Relaxed structures from a DFT study of Na on Y's site in Y3Al5O12 (Ia-3d)

They can include metastable forms and reference structures, such as a clean host or a free molecule. Learned potentials proposed many of the starting structures, and made any amorphous part.

A periodic cell (Al20NaO48Y11, charge -2), relaxed in r2SCAN:
80
Lattice="6.0052 6.0052 -6.0052 6.0052 6.0052 6.0052 6.0052 -6.0052 -6.0052" pbc="T T T"
O 11.586 0.653 -10.275
Al 10.572 -0.001 -9.011
O 13.233 2.529 -8.633
O 9.389 1.21 -8.42
Al 12.015 3.022 -7.504
O 8.407 3.348 -7.232
O 7.803 -0.371 -6.622
O 6.618 -4.21 -6.397
O 11.4 1.799 -6.381
O 12.614 4.226 -6.354
Al 9.02 -1.508 -6.021
Y 9.021 1.496 -6.01
Al 9.007 4.497 -6.028
Y 15.026 4.509 -6.007
Al 6.022 6.007 -5.979
O 6.61 1.778 -5.663
O 7.789 5.627 -5.535
O 10.222 -0.373 -5.396
O 13.808 6.374 -5.393
O 8.4 -2.614 -4.8
O 14.411 2.655 -4.785
O 9.622 3.374 -4.805
Y 6.018 -3.064 -4.482
Al 6.01 2.982 -4.512
Y 11.999 3.003 -4.503
O 6.384 -0.582 -4.22
O 12.359 0.617 -4.208
O 11.633 5.415 -4.216
O 9.434 7.269 -3.659
O 8.662 1.202 -3.624
O 15.394 4.793 -3.596
O 4.777 2.394 -3.385
O 7.227 3.477 -3.382
O 13.219 8.393 -3.374
Y 4.506 -0.001 -3.006
Al 7.521 0 -3.005
Y 10.51 -0.001 -3.006
Al 3.004 3.003 -2.997
Al 8.993 3.03 -3.001
Na 7.507 6.007 -3.001
Al 10.449 6.005 -3.006
Y 13.514 6.005 -3.005
Al 8.994 8.979 -3.01
O 4.777 -2.395 -2.627
O 10.799 2.389 -2.634
O 13.218 3.617 -2.636
O 8.662 -1.202 -2.387
O 2.627 1.213 -2.425
O 9.435 4.74 -2.353
O 6.383 0.582 -1.792
O 11.632 6.593 -1.795
O 5.579 5.35 -1.74
Al 12.003 3.014 -1.5
Y 6.019 3.061 -1.527
Y 12 9.006 -1.509
O 8.4 2.611 -1.21
O 3.587 3.342 -1.215
O 9.622 8.635 -1.205
O 4.233 -0.379 -0.612
O 10.223 0.371 -0.613
O 7.789 6.382 -0.481
O 11.43 4.213 -0.344
Y 8.997 4.526 -0.064
Al 6.006 0.008 -0.001
Al 9.019 1.504 0.01
Al 6.021 6.001 -0.032
Al 12.011 5.996 -0.004
Al 9.006 7.511 0.016
Y 2.992 1.476 0.058
O 5.424 1.791 0.339
O 6.618 4.209 0.387
O 11.4 10.21 0.369
O 10.238 6.383 0.606
O 9.591 2.66 1.208
Al 5.998 2.989 1.494
O 8.632 4.79 2.418
O 4.794 3.613 2.627
Al 9.01 3 2.991
Al 7.494 6.004 2.999
O 6.354 5.386 4.201

A periodic cell (Al20NaO48Y11, atomic moments summing to 1.7 μB), relaxed in r2SCAN:
80
Lattice="6.0052 6.0052 -6.0052 6.0052 6.0052 6.0052 6.0052 -6.0052 -6.0052" pbc="T T T"
O 11.575 0.641 -10.256
Al 10.506 -0.001 -9.01
Al 9.011 3.003 -9.005
Al 14.991 3.008 -8.995
O 13.242 2.489 -8.647
O 9.375 1.213 -8.406
Al 12.017 3.008 -7.511
O 8.407 3.357 -7.225
O 7.799 -0.369 -6.615
O 6.597 -4.211 -6.376
O 11.403 1.788 -6.387
O 12.613 4.218 -6.366
Al 9.012 -1.505 -6.018
Al 6.006 0.004 -6.006
Y 9.007 1.505 -6.006
Al 9.004 4.501 -6.016
Y 15.013 4.497 -6.011
Al 6.024 5.992 -6.015
O 6.608 1.786 -5.65
O 7.777 5.639 -5.498
O 10.234 -0.375 -5.423
O 13.803 6.373 -5.401
O 8.418 -2.638 -4.803
O 14.413 2.645 -4.791
O 9.618 3.379 -4.795
Y 6.038 -2.99 -4.49
Al 6.012 2.996 -4.506
Y 12.015 3.002 -4.511
O 6.381 -0.599 -4.219
O 12.359 0.621 -4.198
O 11.647 5.4 -4.222
O 8.66 1.196 -3.622
O 15.381 4.79 -3.611
O 9.453 7.253 -3.643
O 4.788 2.397 -3.377
O 7.238 3.515 -3.37
O 13.222 8.4 -3.375
Y 4.499 -0.001 -3.007
Al 7.515 0 -3.006
Y 10.514 0 -3.006
Al 8.987 2.996 -3.02
Na 7.51 6.007 -3.001
Al 10.52 6.004 -3.006
Y 13.511 6.004 -3.005
O 4.788 -2.398 -2.634
O 10.783 2.421 -2.629
O 13.223 3.609 -2.636
O 8.66 -1.197 -2.389
O 2.629 1.215 -2.404
O 9.453 4.755 -2.37
O 6.38 0.598 -1.793
O 5.569 5.363 -1.759
O 11.647 6.609 -1.79
Y 6.039 2.99 -1.524
Al 12.01 3.014 -1.498
Y 12.013 9.007 -1.498
O 8.418 2.636 -1.208
O 3.615 3.373 -1.23
O 9.617 8.629 -1.216
O 4.223 -0.375 -0.608
O 10.234 0.372 -0.586
O 7.777 6.369 -0.513
O 11.403 4.227 -0.371
Al 6.006 -0.006 -0.007
Y 2.975 1.48 -0.016
Al 9.012 1.504 0.007
Y 8.982 4.524 0.009
Al 6.024 6.018 0.004
Al 9.004 7.506 0.004
O 5.398 1.777 0.363
O 6.597 4.209 0.365
O 11.404 10.221 0.377
O 10.229 6.378 0.602
O 9.619 2.63 1.225
Al 6.004 2.989 1.492
O 8.633 4.789 2.398
O 4.778 3.582 2.623
Al 7.503 6.005 3
Al 9.012 9.005 2.994
O 6.354 5.383 4.192

A periodic cell (Al20NaO48Y11, charge +2, atomic moments summing to 1.7 μB), relaxed in r2SCAN:
80
Lattice="6.0052 6.0052 -6.0052 6.0052 6.0052 6.0052 6.0052 -6.0052 -6.0052" pbc="T T T"
O 11.563 0.63 -10.271
Al 10.512 -0.008 -9.009
O 13.236 2.506 -8.643
O 9.387 1.216 -8.408
Al 11.998 2.999 -7.506
O 8.425 3.342 -7.203
O 7.797 -0.365 -6.618
O 11.423 1.755 -6.398
O 12.566 4.217 -6.359
O 6.672 -4.312 -6.328
Y 14.939 4.514 -6.055
Al 9.002 -1.49 -6.002
Al 6.011 -0.006 -6.011
Y 9.015 1.465 -6.03
Al 9.103 4.369 -5.966
Al 11.986 5.995 -5.985
O 6.587 1.807 -5.667
O 10.233 -0.377 -5.4
O 13.763 6.4 -5.424
O 7.686 5.053 -4.987
O 8.407 -2.634 -4.804
O 14.458 2.655 -4.793
O 9.767 3.282 -4.776
Al 5.915 3.047 -4.638
Y 6.022 -2.996 -4.476
Y 12.087 2.955 -4.498
O 6.382 -0.584 -4.222
O 12.377 0.598 -4.181
O 11.649 5.404 -4.221
O 7.34 4.017 -3.953
O 9.431 7.245 -3.679
O 8.601 1.285 -3.59
O 15.38 4.791 -3.606
O 4.903 2.479 -3.351
O 13.219 8.399 -3.367
Al 8.978 -2.98 -3
Y 4.499 -0.028 -3.032
Al 7.489 0.031 -2.996
Y 10.51 -0.003 -3.008
Al 3.032 3.027 -3.017
Al 9.184 2.988 -3.01
Al 10.518 6.006 -3.013
Y 13.514 6.002 -3.003
Al 15.009 9.002 -3.005
Na 7.504 6.187 -2.825
O 4.775 -2.391 -2.631
O 10.861 2.359 -2.585
O 13.262 3.584 -2.611
O 8.642 -1.175 -2.409
O 2.681 1.236 -2.418
O 9.46 4.745 -2.385
O 6.326 0.588 -1.772
O 5.592 5.326 -1.767
O 11.634 6.605 -1.786
Y 6.003 2.971 -1.452
Al 12.082 2.962 -1.463
Y 12.001 8.986 -1.532
O 8.342 2.689 -1.311
O 3.632 3.373 -1.201
O 9.598 8.62 -1.25
O 10.154 0.422 -0.652
O 4.108 -0.347 -0.526
O 7.78 6.376 -0.495
O 11.44 4.184 -0.362
Al 11.828 0.002 -0.018
Al 8.935 1.542 -0.046
Y 3.005 1.552 -0.037
Y 8.994 4.537 0.006
Al 6.025 6.006 0.015
Al 9.022 7.515 -0.005
O 11.257 10.244 0.28
O 5.376 1.804 0.365
O 6.608 4.208 0.371
O 10.236 6.38 0.609
O 9.576 2.642 1.181
Al 6.011 3.004 1.507
O 8.627 4.784 2.412
O 4.776 3.599 2.621
Al 7.525 6.015 3.03
O 6.408 5.422 4.28

A periodic cell (Al20NaO48Y11, charge +4, atomic moments summing to 3.5 μB), relaxed in r2SCAN:
80
Lattice="6.0052 6.0052 -6.0052 6.0052 6.0052 6.0052 6.0052 -6.0052 -6.0052" pbc="T T T"
O 11.632 0.556 -10.262
Al 10.515 -0.063 -9.051
Al 8.997 -2.977 -8.969
Al 9.071 2.945 -9.04
O 13.241 2.561 -8.58
O 9.426 1.177 -8.423
Al 11.973 3.018 -7.455
O 8.499 3.332 -7.253
O 7.805 -0.391 -6.666
O 6.593 -4.156 -6.339
O 11.429 1.758 -6.345
O 12.558 4.225 -6.321
Y 14.89 4.52 -6.064
Al 9.016 -1.497 -6.037
Y 9.035 1.44 -6.047
Al 9.06 4.436 -6.021
Al 12 6.004 -5.968
O 6.72 1.749 -5.666
O 7.615 5.455 -5.645
O 10.241 -0.4 -5.408
O 13.783 6.396 -5.397
Al 5.261 2.333 -4.906
O 8.366 -2.58 -4.829
O 14.375 2.645 -4.752
O 9.613 3.324 -4.753
Y 6.03 -2.919 -4.488
Y 12.058 2.99 -4.465
O 6.318 -0.578 -4.234
O 12.367 0.57 -4.167
O 11.606 5.42 -4.194
O 9.329 7.284 -3.765
O 8.624 1.175 -3.613
O 15.37 4.761 -3.624
O 13.29 8.394 -3.421
O 4.838 2.383 -3.253
O 8.437 4.459 -3.171
Al 8.991 -2.961 -3.125
Al 10.518 6.236 -3.091
Y 10.516 -0.096 -3.007
Al 7.48 -0.035 -3.017
Al 9.173 2.715 -2.957
Y 13.526 5.992 -3.028
Y 4.503 -0.047 -2.874
Na 7.448 6.399 -2.788
O 4.797 -2.402 -2.626
O 10.854 2.364 -2.589
O 13.231 3.626 -2.601
O 8.654 -1.206 -2.445
O 2.649 1.229 -2.376
O 9.443 4.91 -2.319
O 6.396 0.576 -1.759
O 5.596 5.29 -1.783
O 11.614 6.7 -1.803
Y 6.02 2.914 -1.457
Al 12.021 3.071 -1.468
Y 12.253 9.049 -1.525
O 8.422 2.648 -1.264
O 9.217 8.542 -1.334
O 3.653 3.38 -1.212
O 4.191 -0.366 -0.559
O 10.216 0.354 -0.619
O 7.756 6.266 -0.48
O 11.332 4.299 -0.381
Al 12.077 5.997 -0.068
Al 11.934 0.161 -0.037
Y 2.969 1.524 -0.002
Al 9.004 1.49 -0.001
Al 8.82 7.496 0.032
Y 8.961 4.483 0.098
Al 6.01 5.963 0.053
O 10.994 9.792 0.16
O 5.388 1.783 0.363
O 6.599 4.17 0.376
O 10.325 6.762 0.632
O 9.66 2.611 1.192
Al 6.006 2.972 1.516
O 8.671 4.802 2.375
O 4.825 3.574 2.705
Al 7.547 6.028 3.005
O 6.453 5.416 4.298

A periodic cell (Al20NaO48Y11, charge -1, atomic moments summing to 0.9 μB), relaxed in r2SCAN:
80
Lattice="6.0052 6.0052 -6.0052 6.0052 6.0052 6.0052 6.0052 -6.0052 -6.0052" pbc="T T T"
O 11.59 0.657 -10.266
Al 10.558 0 -9.008
O 13.246 2.514 -8.633
O 9.394 1.21 -8.412
Al 12.017 3.013 -7.502
O 8.413 3.354 -7.227
O 7.803 -0.368 -6.618
O 6.612 -4.21 -6.393
O 11.404 1.792 -6.379
O 12.618 4.221 -6.358
Al 9.018 -1.504 -6.017
Al 6.01 -0.003 -6.006
Y 9.021 1.498 -6.009
Al 9.015 4.497 -6.018
Y 15.024 4.508 -6.002
Al 6.019 6.008 -5.99
O 6.613 1.784 -5.654
O 7.784 5.631 -5.526
O 10.23 -0.374 -5.4
O 13.808 6.373 -5.394
O 8.407 -2.62 -4.8
O 14.418 2.65 -4.785
O 9.623 3.375 -4.796
Y 6.027 -3.034 -4.487
Al 6.012 2.992 -4.51
Y 12.01 3.005 -4.505
O 6.386 -0.59 -4.219
O 12.365 0.621 -4.201
O 11.639 5.409 -4.214
O 9.444 7.261 -3.659
O 8.66 1.202 -3.617
O 15.399 4.794 -3.599
O 4.788 2.395 -3.38
O 7.241 3.491 -3.378
O 13.226 8.397 -3.371
Al 3.012 -3.006 -3.005
Y 4.512 0 -3.003
Al 7.519 0 -3.003
Y 10.515 0 -3.004
Al 3.012 3.006 -3.001
Al 9 3.015 -3.003
Na 7.505 6.007 -2.999
Al 10.478 6.005 -3.003
Y 13.52 6.005 -3.004
Al 9 8.995 -3.003
O 4.787 -2.395 -2.625
O 10.795 2.405 -2.63
O 13.226 3.614 -2.636
O 8.661 -1.202 -2.389
O 2.634 1.214 -2.411
O 9.444 4.748 -2.347
O 6.386 0.59 -1.787
O 11.639 6.601 -1.792
O 5.585 5.347 -1.746
Y 6.028 3.034 -1.517
Al 12.01 3.018 -1.499
Y 12.01 9.005 -1.503
O 8.407 2.62 -1.206
O 3.599 3.359 -1.219
O 9.623 8.635 -1.21
O 4.234 -0.378 -0.607
O 10.23 0.373 -0.606
O 7.785 6.379 -0.481
O 11.423 4.22 -0.353
Al 6.01 0.003 0
Y 2.99 1.486 0.024
Al 9.018 1.504 0.011
Y 8.995 4.519 -0.025
Al 6.02 6.002 -0.016
Al 9.015 7.512 0.012
O 5.417 1.785 0.352
O 6.612 4.21 0.388
O 11.404 10.218 0.372
O 10.239 6.382 0.606
O 9.605 2.647 1.218
Al 6.005 2.987 1.498
O 8.639 4.79 2.41
O 4.79 3.6 2.629
Al 7.506 6.005 3.002
O 6.36 5.384 4.2

A periodic cell (Al20NaO48Y11, charge +1, atomic moments summing to 0.9 μB), relaxed in r2SCAN:
80
Lattice="6.0052 6.0052 -6.0052 6.0052 6.0052 6.0052 6.0052 -6.0052 -6.0052" pbc="T T T"
O 11.574 0.633 -10.28
Al 9.035 -2.974 -9.015
Al 10.55 -0.013 -9.009
O 13.236 2.516 -8.636
O 9.397 1.211 -8.42
Al 11.998 3 -7.504
O 8.429 3.337 -7.206
O 7.801 -0.362 -6.622
O 11.421 1.76 -6.394
O 12.567 4.219 -6.356
O 6.684 -4.312 -6.34
Y 14.946 4.519 -6.052
Al 9.005 -1.488 -6
Al 6.012 -0.012 -6.012
Y 9.026 1.462 -6.037
Al 9.104 4.364 -5.966
Al 11.985 6.002 -5.981
O 6.586 1.805 -5.673
O 10.226 -0.372 -5.386
O 13.763 6.398 -5.421
O 7.686 5.039 -5.003
O 8.397 -2.62 -4.803
O 14.459 2.657 -4.792
O 9.77 3.274 -4.779
Al 5.913 3.046 -4.644
Y 6.01 -3.04 -4.476
Y 12.083 2.957 -4.493
O 6.383 -0.578 -4.219
O 12.376 0.599 -4.184
O 11.64 5.409 -4.218
O 7.339 3.998 -3.967
O 9.413 7.251 -3.686
O 8.603 1.287 -3.586
O 15.388 4.795 -3.601
O 4.902 2.48 -3.356
O 13.217 8.393 -3.367
Al 8.986 -3 -3.01
Y 4.499 -0.026 -3.032
Al 7.491 0.032 -2.993
Y 10.512 -0.006 -3.01
Al 9.187 3.003 -3.002
Al 10.479 6.006 -3.016
Y 13.514 6.003 -3.006
Na 7.5 6.179 -2.831
O 4.774 -2.391 -2.631
O 10.865 2.353 -2.584
O 13.26 3.591 -2.613
O 8.642 -1.178 -2.407
O 2.683 1.238 -2.422
O 9.447 4.738 -2.374
O 6.324 0.585 -1.769
O 5.604 5.32 -1.76
O 11.627 6.596 -1.792
Al 12.084 2.965 -1.463
Y 11.994 8.981 -1.541
Y 5.988 3.02 -1.45
O 8.329 2.676 -1.312
O 3.618 3.363 -1.193
O 9.599 8.622 -1.243
O 10.15 0.422 -0.658
O 4.109 -0.352 -0.526
O 7.783 6.38 -0.485
O 11.457 4.177 -0.347
Al 11.825 0.01 -0.002
Al 8.934 1.543 -0.043
Y 3.015 1.553 0.002
Y 9.001 4.541 -0.031
Al 6.023 5.997 -0.005
Al 9.022 7.512 -0.003
O 11.254 10.24 0.272
O 5.386 1.812 0.357
O 6.617 4.208 0.384
O 10.243 6.382 0.61
O 9.559 2.659 1.171
Al 6.009 3.007 1.51
O 8.629 4.789 2.421
O 4.784 3.618 2.627
Al 9.002 2.997 2.989
Al 7.524 6.018 3.03
O 6.41 5.426 4.287

A periodic cell (Al20NaO48Y11, charge +1, atomic moments summing to 2.6 μB), relaxed in r2SCAN:
80
Lattice="6.0052 6.0052 -6.0052 6.0052 6.0052 6.0052 6.0052 -6.0052 -6.0052" pbc="T T T"
O 11.579 0.645 -10.253
Al 10.504 -0.001 -9.01
Al 9.015 2.997 -9.006
O 13.253 2.486 -8.628
O 9.381 1.214 -8.401
Al 12.01 3.009 -7.498
O 8.406 3.357 -7.229
O 7.794 -0.372 -6.613
O 6.603 -4.216 -6.379
O 11.404 1.782 -6.378
O 12.612 4.222 -6.366
Al 9.008 -1.502 -6.012
Al 12.007 0.004 -6
Y 9.003 1.497 -6.019
Al 9.014 4.49 -6.02
Y 15.01 4.505 -5.999
O 6.607 1.781 -5.649
O 7.761 5.624 -5.508
O 10.23 -0.375 -5.407
O 13.799 6.376 -5.403
O 8.414 -2.64 -4.797
O 14.412 2.647 -4.788
O 9.615 3.375 -4.792
Y 6.036 -2.988 -4.498
Al 6.005 2.995 -4.518
Y 12.014 3.018 -4.505
O 6.375 -0.605 -4.223
O 12.377 0.613 -4.199
O 11.646 5.4 -4.221
O 8.647 1.196 -3.622
O 15.386 4.79 -3.616
O 9.445 7.247 -3.645
O 4.795 2.4 -3.377
O 7.249 3.518 -3.39
O 13.226 8.402 -3.375
Al 8.999 -2.994 -2.994
Y 4.505 0 -3.006
Al 7.499 -0.001 -3.006
Y 10.504 0 -3.006
Al 3.011 3.007 -3.011
Al 8.999 2.992 -3.017
Na 7.505 6.006 -3.003
Al 10.523 6.005 -3.006
Y 13.521 6.004 -3.005
O 4.795 -2.401 -2.634
O 10.786 2.411 -2.631
O 13.226 3.607 -2.636
O 8.648 -1.197 -2.389
O 2.64 1.22 -2.401
O 9.447 4.761 -2.365
O 6.375 0.602 -1.789
O 5.574 5.359 -1.763
O 11.646 6.61 -1.79
Y 6.036 2.986 -1.516
Al 12.013 3.01 -1.503
Y 12.014 8.99 -1.505
O 8.414 2.638 -1.214
O 3.62 3.38 -1.227
O 9.615 8.633 -1.22
O 4.214 -0.369 -0.605
O 10.23 0.373 -0.602
O 7.761 6.385 -0.504
O 11.397 4.223 -0.378
Al 6.005 -0.002 -0.003
Y 2.984 1.496 -0.023
Al 9.007 1.501 0.001
Y 8.989 4.508 0.018
Al 12.01 6.006 -0.004
Al 9.014 7.518 0.009
O 5.393 1.782 0.371
O 6.603 4.214 0.367
O 11.405 10.227 0.368
O 10.22 6.372 0.599
O 9.625 2.623 1.221
Al 6.007 2.994 1.497
O 8.645 4.785 2.395
O 4.78 3.592 2.626
Al 7.526 6.005 2.999
O 6.373 5.39 4.193
Al 6.001 5.999 5.994

A periodic cell (Al20NaO48Y11, charge +3, atomic moments summing to 2.6 μB), relaxed in r2SCAN:
80
Lattice="6.0052 6.0052 -6.0052 6.0052 6.0052 6.0052 6.0052 -6.0052 -6.0052" pbc="T T T"
O 11.618 0.551 -10.31
Al 8.989 -2.987 -8.961
Al 10.564 -0.091 -9.018
Al 9.074 2.947 -9.035
O 13.239 2.557 -8.584
O 9.449 1.174 -8.429
Al 11.972 3.026 -7.464
O 8.491 3.348 -7.247
O 7.812 -0.391 -6.663
O 6.601 -4.147 -6.357
O 11.421 1.766 -6.367
O 12.561 4.229 -6.324
Al 6.079 -0.007 -6.071
Y 9.053 1.451 -6.055
Y 14.894 4.518 -6.055
Al 9.02 -1.51 -6.041
Al 9.007 4.461 -5.982
Al 11.992 6.014 -5.971
O 6.73 1.754 -5.671
O 7.618 5.503 -5.57
O 10.236 -0.403 -5.41
O 13.788 6.396 -5.398
Al 5.268 2.318 -4.905
O 8.362 -2.584 -4.823
O 14.377 2.652 -4.751
O 9.608 3.321 -4.753
Y 6.032 -2.931 -4.484
Y 12.05 2.979 -4.483
O 6.321 -0.577 -4.235
O 12.36 0.587 -4.205
O 11.611 5.427 -4.193
O 9.336 7.29 -3.731
O 8.618 1.18 -3.612
O 15.382 4.759 -3.612
O 13.293 8.39 -3.41
O 4.829 2.375 -3.259
Al 8.99 -2.967 -3.118
O 8.416 4.451 -3.12
Al 10.519 6.229 -3.081
Y 10.522 -0.108 -3.038
Al 7.475 -0.028 -3.008
Al 9.17 2.721 -2.958
Y 13.544 5.994 -3.026
Y 4.501 -0.043 -2.855
Na 7.435 6.381 -2.797
O 4.796 -2.394 -2.634
O 10.853 2.367 -2.597
O 13.224 3.636 -2.618
O 8.651 -1.206 -2.438
O 2.63 1.211 -2.39
O 9.465 4.9 -2.291
O 6.387 0.579 -1.756
O 5.654 5.284 -1.791
O 11.623 6.695 -1.8
Y 5.979 2.989 -1.462
Al 12.021 3.075 -1.479
Y 12.249 9.071 -1.527
O 8.417 2.645 -1.26
O 9.254 8.553 -1.317
O 3.612 3.334 -1.199
O 10.216 0.351 -0.616
O 4.179 -0.376 -0.547
O 7.783 6.277 -0.473
O 11.342 4.297 -0.377
Al 11.974 0.148 -0.08
Y 2.959 1.498 0.021
Al 9.009 1.496 -0.004
Al 6.009 5.958 -0.006
Al 8.836 7.502 0.043
Y 8.947 4.481 0.094
O 10.985 9.774 0.163
O 5.386 1.789 0.361
O 6.614 4.174 0.398
O 10.335 6.757 0.639
O 9.662 2.614 1.195
Al 6.012 2.964 1.516
O 8.668 4.801 2.376
O 4.822 3.567 2.693
Al 7.518 6.02 2.985
O 6.391 5.408 4.231

A periodic cell (Al20NaO48Y11, charge +2, atomic moments summing to 1.7 μB), relaxed in r2SCAN:
80
Lattice="6.0052 6.0052 -6.0052 6.0052 6.0052 6.0052 6.0052 -6.0052 -6.0052" pbc="T T T"
O 11.638 0.719 -10.248
Al 9.048 -2.96 -9.02
Al 10.527 0.077 -9.021
O 9.371 1.256 -8.438
O 8.448 3.362 -7.246
Al 11.331 3.575 -7.137
O 10.377 5.258 -6.69
O 7.801 -0.367 -6.633
O 6.643 -4.178 -6.388
O 11.275 1.968 -6.378
O 12.71 4.261 -6.323
Al 9.029 -1.477 -6.031
Al 11.963 0.057 -6.039
Y 8.975 1.503 -5.969
Al 8.943 4.473 -5.968
Y 15.049 4.54 -5.972
Al 12.079 6.034 -5.97
O 6.598 1.794 -5.689
O 7.832 5.704 -5.525
O 10.236 -0.338 -5.426
O 13.825 6.416 -5.386
O 8.453 -2.618 -4.774
O 14.457 2.662 -4.786
O 9.583 3.39 -4.757
Y 6.053 -2.945 -4.545
Al 5.998 2.987 -4.534
Y 12.103 2.98 -4.476
O 6.404 -0.57 -4.258
O 12.42 0.635 -4.259
O 11.617 5.426 -4.211
O 8.677 1.194 -3.607
O 15.426 4.832 -3.614
O 9.403 7.252 -3.634
O 4.778 2.396 -3.401
O 7.217 3.431 -3.387
O 13.237 8.425 -3.415
Na 7.448 5.59 -3.222
Y 4.519 0.053 -3.137
Al 9.2 -2.795 -3.031
Al 7.501 0.032 -3.01
Y 10.538 0.073 -3.003
Al 8.997 2.999 -2.999
Y 13.531 6.036 -3.009
O 8.164 7.608 -2.953
Al 10.501 5.888 -2.938
O 4.857 -2.385 -2.772
O 10.831 2.399 -2.645
O 13.263 3.625 -2.631
O 8.621 -1.206 -2.414
O 2.668 1.208 -2.383
O 9.371 4.749 -2.327
O 6.35 0.598 -1.791
O 5.608 5.445 -1.779
O 11.63 6.619 -1.812
Y 6.05 2.983 -1.548
Al 12.028 3.029 -1.513
Y 12.07 9.05 -1.524
O 8.406 2.606 -1.219
O 3.638 3.4 -1.234
O 9.672 8.717 -1.248
O 10.264 0.388 -0.592
O 7.715 6.503 -0.51
O 11.431 4.226 -0.364
Y 2.978 1.525 -0.092
Y 8.984 4.511 -0.063
Al 0.05 0.022 -0.032
Al 9.04 1.519 -0.005
Al 12.021 6.023 -0.041
Al 9.054 7.585 -0.034
O 6.609 4.236 0.306
O 5.339 1.754 0.372
O 11.462 10.26 0.368
O 10.213 6.391 0.544
O 9.653 2.664 1.179
Al 6.035 3.012 1.442
O 8.66 4.802 2.365
O 4.869 3.681 2.589
Al 9.008 3.004 2.934
Al 7.536 6.006 2.982
O 6.389 5.427 4.183

A periodic cell (Al40NaO96Y23, charge -2), relaxed in r2SCAN:
160
Lattice="0 0 -12.0104 0 12.0104 0 12.0104 0 0" pbc="T T T"
Al 0.016 0.001 -11.98
Al 6.005 -0.001 -12.004
Y 9.014 4.5 -12.002
Al -0.001 5.995 -12.006
Y 2.997 7.506 -11.999
Al 9.003 7.508 -12.008
Y 9.025 10.515 -11.996
Y 2.985 1.472 -11.939
O 5.427 1.79 -11.653
O 0.595 7.783 -11.665
O 6.609 4.217 -11.642
O 11.39 10.209 -11.643
O 1.781 11.63 -11.535
O 7.798 0.365 -11.406
O 4.223 5.633 -11.426
O 10.216 6.374 -11.406
O 9.586 2.645 -10.798
O 2.392 3.391 -10.802
O 8.395 8.638 -10.796
O 3.623 9.375 -10.809
Y 0.018 2.931 -10.48
Al 5.998 3.001 -10.506
Al -0.001 8.992 -10.514
Y 5.989 9.022 -10.503
O 11.583 0.65 -10.276
O 0.37 5.42 -10.223
O 6.379 6.604 -10.228
O 5.63 11.41 -10.22
O 3.431 1.267 -9.657
O 8.634 4.792 -9.613
O 2.658 7.199 -9.633
O 9.383 10.798 -9.608
O 7.215 2.397 -9.374
O 4.798 3.634 -9.376
O 10.776 8.398 -9.386
O 1.221 9.483 -9.388
Na 1.501 0 -9.008
Al 4.442 0 -9.008
Y 7.507 -0.001 -9.008
Al 10.571 0 -9.008
Al 2.987 2.972 -9.009
Al 9.008 2.996 -9.007
Al 1.511 6.005 -9.008
Y 4.501 6.005 -9.007
Al 7.506 6.005 -9.008
Y 10.518 6.005 -9.007
Al 2.987 9.038 -9.007
Al 9.008 9.014 -9.009
O 1.222 2.526 -8.628
O 10.776 3.612 -8.629
O 4.798 8.376 -8.639
O 7.215 9.612 -8.642
O 9.383 1.212 -8.409
O 2.658 4.811 -8.382
O 8.634 7.218 -8.402
O 3.43 10.742 -8.358
O 5.63 0.599 -7.796
O 6.379 5.406 -7.787
O 0.37 6.59 -7.792
O 11.583 11.361 -7.74
Al -0.001 3.018 -7.502
Y 5.989 2.987 -7.512
Al 5.998 9.009 -7.51
Y 0.018 9.079 -7.535
O 3.623 2.635 -7.207
O 8.394 3.372 -7.219
O 2.391 8.618 -7.213
O 9.586 9.365 -7.218
O 10.216 5.636 -6.609
O 4.222 6.378 -6.589
O 7.798 11.644 -6.61
O 1.781 0.38 -6.481
O 11.39 1.801 -6.373
O 0.595 4.227 -6.351
O 6.609 7.793 -6.374
O 5.427 10.22 -6.362
Y 2.985 10.538 -6.077
Al 6.005 0.001 -6.011
Al 3.004 1.506 -5.99
Y 9.025 1.495 -6.02
Y 2.997 4.504 -6.017
Al 9.003 4.502 -6.008
Al -0.001 6.014 -6.009
Al 6.006 6.006 -6.005
Al 3.003 7.513 -5.995
Y 9.014 7.51 -6.013
Al 9.015 10.512 -6.006
Al 0.016 12.009 -6.035
O 6.619 1.788 -5.636
O 5.408 4.217 -5.634
O 11.399 7.793 -5.648
O 0.612 10.216 -5.616
O 4.238 0.378 -5.395
O 7.793 5.636 -5.397
O 1.789 6.377 -5.391
O 10.215 11.642 -5.374
O 2.408 2.656 -4.78
O 9.605 3.374 -4.79
O 3.614 8.65 -4.791
O 8.404 9.376 -4.79
Y 0.006 2.99 -4.504
Al 6.01 3 -4.505
Al -0.001 8.997 -4.511
Y 6 9.016 -4.507
O 0.345 0.625 -4.197
O 11.637 5.408 -4.216
O 5.642 6.609 -4.214
O 6.379 11.405 -4.216
O 8.635 1.22 -3.601
O 3.377 4.791 -3.599
O 9.372 7.216 -3.607
O 2.633 10.795 -3.587
O 4.798 2.399 -3.372
O 7.221 3.61 -3.372
O 1.213 8.392 -3.375
O 10.791 9.592 -3.375
Al 1.492 0 -3.003
Y 4.496 0 -3.002
Al 7.507 0 -3.003
Y 10.512 0 -3.002
Al 3.003 2.998 -2.993
Al 9.007 3.002 -3.002
Y 1.502 6.004 -3.003
Al 4.507 6.005 -3.003
Y 7.507 6.004 -3.003
Al 10.507 6.005 -3.002
Al 3.003 9.012 -3.012
Al 9.007 9.008 -3.003
O 10.791 2.418 -2.63
O 1.214 3.617 -2.63
O 7.221 8.399 -2.634
O 4.798 9.612 -2.633
O 2.633 1.215 -2.417
O 9.372 4.793 -2.399
O 3.376 7.219 -2.406
O 8.635 10.789 -2.403
O 6.379 0.606 -1.79
O 5.642 5.401 -1.791
O 11.637 6.601 -1.789
O 0.344 11.385 -1.808
Al -0.001 3.013 -1.494
Y 5.999 2.994 -1.498
Y 0.006 9.019 -1.502
Al 6.011 9.01 -1.5
O 8.404 2.634 -1.214
O 3.614 3.36 -1.215
O 9.606 8.636 -1.215
O 2.408 9.353 -1.225
O 10.215 0.368 -0.631
O 1.79 5.632 -0.615
O 7.793 6.374 -0.608
O 4.238 11.632 -0.609
O 0.612 1.794 -0.389
O 11.399 4.217 -0.357
O 5.408 7.792 -0.371
O 6.619 10.222 -0.37
Al 9.015 1.498 0.001
Al 3.004 4.497 -0.01
Al 6.006 6.004 0
Al 3.004 10.504 -0.016
